Relaxed structures: SnSi4C

One point defect at a time was put into SnSi4C: Si-on-C antisite; Si vacancy (site 2 of 4); Sn vacancy. The perfect cell has 30 atoms. Its lattice was held, and the atoms relaxed.

SnSi4C (Imm2), relaxed in PBEsol (VASP):
{"group": "Imm2", "cell": {"a": 3.57, "b": 3.803, "c": 16.168}, "sites": [["C", "2a", 0, 0, 0.8466], ["Si", "2a", 0, 0, 0.1594], ["Si", "2a", 0, 0, 0.4883], ["Si", "2b", 0, 0.5, 0.0783], ["Si", "2b", 0, 0.5, 0.4048], ["Sn", "2b", 0, 0.5, 0.7726]]}

A neutral Si-on-C antisite in SnSi4C (Imm2), 30-atom cell, relaxed in r2SCAN (VASP):
30
Lattice="-3.7776 -7.3318 0 7.5552 -3.6659 0 -1.8888 5.4989 8.0229" pbc="T T T"
Si 1.82 -3.704 1.202
Si -1.82 -3.628 1.202
Si 1.93 -7.371 1.297
Si -1.889 -7.332 1.275
Si 5.625 -3.626 1.297
Si 3.862 -7.313 2.545
Si 3.693 -3.684 2.545
Si 0.004 -7.28 2.577
Si 0 -3.666 2.609
Si -0.004 -0.052 2.577
Sn 3.535 -1.826 4.178
Sn 0.243 1.826 4.178
Sn 0.067 -5.493 4.329
Sn 3.778 -5.499 4.29
Sn -0.067 -1.838 4.329
C 1.928 -5.321 5.561
C -1.928 -2.011 5.561
C 1.799 -1.787 5.568
Si -1.889 1.833 5.56
C 1.979 1.787 5.568
Si -1.887 -3.769 6.501
Si 1.887 -3.563 6.501
Si 1.889 0 6.505
Si -1.904 -0.361 6.613
Si 5.682 0.361 6.613
Si 0 -3.666 7.872
Si 0.003 -0.077 7.885
Si -3.806 -0.019 7.89
Si 3.774 0.077 7.885
Si 0.028 3.684 7.89

A neutral Si-on-C antisite in SnSi4C (Imm2), 30-atom cell, relaxed in PBEsol (VASP):
30
Lattice="-3.8026 -7.1401 0 7.6051 -3.5701 0 -1.9013 5.3551 8.0838" pbc="T T T"
Si 1.826 -3.613 1.214
Si -1.826 -3.527 1.214
Si 1.953 -7.179 1.319
Si -1.901 -7.14 1.293
Si 5.652 -3.531 1.319
Si 3.897 -7.108 2.539
Si 3.708 -3.602 2.539
Si 0.01 -7.047 2.558
Si 0 -3.57 2.606
Si -0.01 -0.093 2.558
Sn 3.559 -1.764 4.235
Sn 0.243 1.764 4.235
Sn 3.803 -5.355 4.379
Sn 0.072 -5.348 4.425
Sn -0.072 -1.792 4.425
C 1.942 -5.168 5.602
C -1.942 -1.972 5.602
C 1.818 -1.731 5.597
C 1.984 1.731 5.597
Si -1.901 1.785 5.612
Si -1.897 -3.688 6.548
Si 1.897 -3.452 6.548
Si 1.901 0 6.544
Si -1.921 -0.364 6.68
Si 5.724 0.364 6.68
Si 0 -3.57 7.908
Si 0.011 -0.082 7.917
Si -3.843 -0.016 7.929
Si 3.791 0.082 7.917
Si 0.041 3.586 7.929

A neutral Si vacancy (site 2 of 4) in SnSi4C (Imm2), 30-atom cell, relaxed in r2SCAN (VASP):
29
Lattice="-3.7776 -7.3318 0 7.5552 -3.6659 0 -1.8888 5.4989 8.0229" pbc="T T T"
Si -1.414 -7.328 1.215
Si 1.414 -7.336 1.215
Si -2.04 -3.692 1.275
Si 1.889 -3.666 1.291
Si 5.818 -3.64 1.275
Si 3.473 -7.265 2.554
Si -0.074 -3.911 2.618
Si 3.852 -3.421 2.618
Si 0.305 -0.067 2.554
Sn -0.012 -5.864 4.328
Sn 3.757 -5.385 4.294
Sn 0.021 -1.947 4.294
Sn 3.79 -1.467 4.328
Sn 0 1.833 4.263
C -1.889 -1.833 5.534
C 1.877 -5.484 5.582
C 1.9 -1.848 5.582
C 1.863 1.783 5.556
C -1.863 1.883 5.556
Si -1.883 -3.759 6.462
Si 1.889 -3.666 6.491
Si 1.855 -0.038 6.532
Si -1.895 0.093 6.462
Si -1.855 3.704 6.532
Si -0.012 -3.649 7.868
Si -3.765 -0.017 7.868
Si -0.046 -0.008 7.894
Si 3.778 0 7.904
Si 0.046 3.674 7.894

A neutral Si vacancy (site 2 of 4) in SnSi4C (Imm2), 30-atom cell, relaxed in PBEsol (VASP):
29
Lattice="-3.8026 -7.1401 0 7.6051 -3.5701 0 -1.9013 5.3551 8.0838" pbc="T T T"
Si -1.366 -7.134 1.282
Si 1.366 -7.147 1.282
Si -2.081 -3.596 1.293
Si 1.901 -3.57 1.301
Si 5.884 -3.544 1.293
Si 3.464 -7.065 2.555
Si -0.087 -3.815 2.607
Si 3.889 -3.325 2.607
Si 0.338 -0.075 2.555
Sn 3.777 -5.233 4.345
Sn 0.026 -1.907 4.345
Sn 0 1.785 4.309
Sn -0.019 -5.703 4.367
Sn 3.822 -1.438 4.367
C 1.883 -5.337 5.616
C -1.901 -1.785 5.582
C 1.919 -1.804 5.616
C 1.871 1.746 5.593
C -1.871 1.824 5.593
Si -1.898 -3.636 6.51
Si 1.901 -3.57 6.538
Si -1.904 0.066 6.51
Si 1.87 -0.03 6.566
Si -1.87 3.601 6.566
Si -0.012 -3.532 7.927
Si -3.79 -0.038 7.927
Si -0.042 -0.033 7.948
Si 3.803 0 7.94
Si 0.042 3.603 7.948

A neutral Sn vacancy in SnSi4C (Imm2), 30-atom cell, relaxed in r2SCAN (VASP) (doubtful: the result may have an error that comes from the set-up or the analysis):
29
Lattice="-3.7776 -7.3318 0 7.5552 -3.6659 0 -1.8888 5.4989 8.0229" pbc="T T T"
Si -1.833 -7.363 1.243
Si -1.889 -3.666 1.234
Si 5.611 -3.635 1.243
Si 1.847 -7.374 1.29
Si 1.93 -3.624 1.29
Si 0 0 2.548
Si 3.781 -7.155 2.594
Si -0.003 -3.843 2.594
Si 3.781 -3.08 2.656
Si 3.774 -0.586 2.656
Sn 0.005 -5.81 4.265
Sn 3.773 -5.187 4.265
Sn -0.051 -1.896 4.284
Sn 0.051 1.896 4.284
C 1.889 -5.499 5.507
C -1.929 -1.764 5.542
C 1.929 1.764 5.542
C 1.604 -1.868 5.721
C -1.604 1.868 5.721
Si 1.884 -3.646 6.424
Si -1.884 3.646 6.424
Si -1.889 -3.666 6.452
Si 1.857 -0.104 6.467
Si -1.857 0.104 6.467
Si 0.02 -3.652 7.837
Si -0.02 3.652 7.837
Si -3.769 -0.002 7.85
Si 0 0 7.945
Si 3.769 0.002 7.85

A neutral Sn vacancy in SnSi4C (Imm2), 30-atom cell, relaxed in PBEsol (VASP) (doubtful: the result may have an error that comes from the set-up or the analysis):
29
Lattice="-3.8026 -7.1401 0 7.6051 -3.5701 0 -1.9013 5.3551 8.0838" pbc="T T T"
Si -1.83 -7.155 1.277
Si 1.854 -7.176 1.318
Si -1.901 -3.57 1.252
Si 5.633 -3.555 1.277
Si 1.949 -3.534 1.318
Si 0 0 2.545
Si 3.804 -6.956 2.595
Si -0.001 -3.755 2.595
Si 3.804 -3.006 2.687
Si 3.801 -0.564 2.687
Sn 0.007 -5.659 4.327
Sn 3.796 -5.052 4.327
Sn -0.056 -1.851 4.334
Sn 0.056 1.851 4.334
C 1.901 -5.355 5.552
C -1.942 -1.733 5.582
C 1.942 1.733 5.582
C 1.607 -1.813 5.742
C -1.607 1.813 5.742
Si -1.901 -3.57 6.499
Si 1.889 -3.561 6.472
Si 1.866 -0.078 6.51
Si -1.866 0.078 6.51
Si -1.889 3.561 6.472
Si 0.017 -3.561 7.891
Si -3.796 -0.004 7.882
Si 3.796 0.004 7.882
Si -0.017 3.561 7.891
Si 0 0 7.984
